Crystal record: Sr8ZnAg (Cmmm)

This crystal was modelled from Sr4Zn (I4/mmm) by replacing 50% of the Zn by Ag in an ordered pattern.

The DFT code relaxed the cell in r2SCAN, with the DFT code's soft PAW datasets, plane waves to 500 eV, Gaussian smearing of 0.1 eV. A copy was also relaxed with the hybrid HSE06 and PBEsol.

Computing times, on virtual CPUs of a shared AMD EPYC server
Method | k-points | One run
r2SCAN | 6×6×6 | 73 s on 2 CPUs
PBEsol | 6×6×6 | 76 s on 1 CPU
r2SCAN+rVV10 | 6×6×6 | 62 s on 2 CPUs
HSE06 | 6×6×6 | 46 s on 16 CPUs
One run is the wall time to compute the 10-atom cell from scratch, at fixed geometry with those k-points, plus any analysis of its bands, orbitals and charges, which differs between methods.

HSE06 tends to make a metal's bands too wide and its moments too large, so a GGA is often nearer to measurement. The density of states is a broadened average over interpolated bands, and can be 20% or more from the value at the Fermi level itself. The k-mesh alone can make changes of about 3% in the density of states, so its trend here is hardly resolved.

data_Sr8ZnAg
_symmetry_space_group_name_H-M 'Cmmm'
_symmetry_Int_Tables_number 65
_cell_length_a 5.719
_cell_length_b 27.343
_cell_length_c 5.726
_cell_angle_alpha 90
_cell_angle_beta 90
_cell_angle_gamma 90
loop_
_atom_site_label
_atom_site_fract_x
_atom_site_fract_y
_atom_site_fract_z
Ag1 0 0 0
Zn1 0 0.5 0.5
Sr1 0 0.19 0
Sr2 0 0.3105 0.5
Sr3 0 0.432 0
Sr4 0 0.068 0.5

Formation energy (eV/atom): r2SCAN gives −0.070, HSE06 gives −0.057, PBEsol gives −0.066
Volume per atom (Å³): r2SCAN gives 44.76, HSE06 gives 45.98, PBEsol gives 41.80
Bulk modulus (GPa): r2SCAN gives 16, HSE06 gives 15, PBEsol gives 17
Density of states within 0.4 eV of E_F (states/eV per atom): r2SCAN gives 1.05, HSE06 gives 0.93, PBEsol gives 1.09
Shear modulus (GPa): r2SCAN gives 10, HSE06 gives 8, PBEsol gives 10
Debye temperature from elasticity (K): r2SCAN gives 160, HSE06 gives 149, PBEsol gives 164

It has no band gap in r2SCAN. It has none in HSE06 either.

At 0 K, PBEsol finds no imaginary vibration at the zone centre. Its r2SCAN energy of mixing from Sr4Zn and Sr4Ag in the I4/mmm structure is +5 meV/atom.